HgZnOSe (P3m1)

HgZnOSe was built from HgZnOS (P3m1; itself made from ZnO by substitution) by replacing S by Se.

Structure relaxed by PBEsol in the program VASP. Relaxed separately: the machine-learned potential MACE-MPA-0.

Computing times, on virtual CPUs of a shared server
Method | k-points | One run
PBEsol (VASP) | 11×11×6 | 80 s on 1 CPU
r2SCAN+rVV10 (VASP) | 11×11×6 | 20 min on 1 CPU
MACE-MPA-0 | n/a | under 1 s on 1 CPU
One run is the wall time to compute the 4-atom cell from scratch, at fixed geometry with those k-points, plus any analysis of its bands, orbitals and charges, which differs between methods.

A machine-learned potential finds that this structure, once disturbed, distorts and gains at least 199 meV per atom. The density of states is a broadened average over interpolated bands, and can be 20% or more from the value at the Fermi level itself. The Fermi velocity is from interpolated bands, which at times puts it 10 to 20% too low.

The crystal is trigonal (P3m1). Its primitive cell in POSCAR format:
HgZnOSe
1.0
3.581 0 0
-1.7905 3.1012 0
0 0 6.7808
O Se Zn Hg
1 1 1 1
Direct
0 0 0.8987
0.6667 0.3333 0.3291
0.6667 0.3333 0.9626
0 0 0.5703

Formation energy (eV/atom): PBEsol gives −0.406, MACE-MPA-0 gives −0.479
Volume per atom (Å³): PBEsol gives 18.83, MACE-MPA-0 gives 19.23
Density of states at E_F (states/eV per atom): PBEsol gives 0.32
Mean Fermi velocity (10⁵ m/s): PBEsol gives 2.7

It has no band gap in PBEsol.

At 0 K, MACE-MPA-0 finds a vibration that is very soft or unstable.